Crystal record: Al3InSb3As (R3m)

Al3InSb3As was built from InSb (F-43m) by replacing 75% of the In by Al in an ordered pattern, then replacing 25% of the Sb by As in an ordered pattern.

Method
VASP relaxed the cell in PBE, with PBE PAW potentials (Al, As, In_d, Sb), a 450 eV cutoff, Gaussian smearing of 0.02 eV. That geometry also served for the hybrid HSE06+D3(BJ) (VASP). A copy was also relaxed with the machine-learned potential MACE-MPA-0.

Computing times, on virtual CPUs of a shared server
Method | k-points | One run
PBE (VASP) | 4×4×4 | 47 s on 1 CPU
HSE06+D3(BJ) (VASP) | 2×2×2 | 1.8 min on 1 CPU
MACE-MPA-0 | n/a | under 1 s on 1 CPU
One run is the wall time to compute the 8-atom cell from scratch, at fixed geometry with those k-points, plus any analysis of its bands, orbitals and charges, which differs between methods.

Structure
{"space_group": "R3m (No. 160, hexagonal axes)", "abc_angstrom": [8.767, 8.767, 10.771], "angles": [90, 90, 120], "sites": [["Al", "9b", 0.5069, 0.0137, 0.0025], ["In", "3a", 0, 0, 0.9926], ["As", "3a", 0, 0, 0.7415], ["Sb", "9b", 0.173, 0.3459, 0.0861]]}

Al has 1 As at 2.55 and 3 Sb at 2.69 to 2.70 Å; In has 1 As at 2.70 and 3 Sb at 2.81 Å.

Properties
Property | Method and value
Band gap (eV) | PBE gives 0.47, HSE06+D3(BJ) gives 1.14
Formation energy (eV/atom) | PBE gives −0.193, MACE-MPA-0 gives −0.195
Volume per atom (Å³) | PBE gives 29.87, MACE-MPA-0 gives 29.55
Bulk modulus (GPa) | PBE gives 49, MACE-MPA-0 gives 51
Harmonic-mean electron mass (m_e) | PBE gives 0.141
Harmonic-mean hole mass (m_e) | PBE gives 0.13
Shear modulus (GPa) | PBE gives 28, MACE-MPA-0 gives 24

In PBE the gap is indirect; the valence edge is mainly Sb p; the conduction edge is mainly In s, As s and Al s.

Stability
At 0 K, PBE finds no imaginary vibration at the zone centre. Its PBE energy of mixing from Al3InSb4 and Al3InAs4 in the P-43m structure is +21 meV/atom.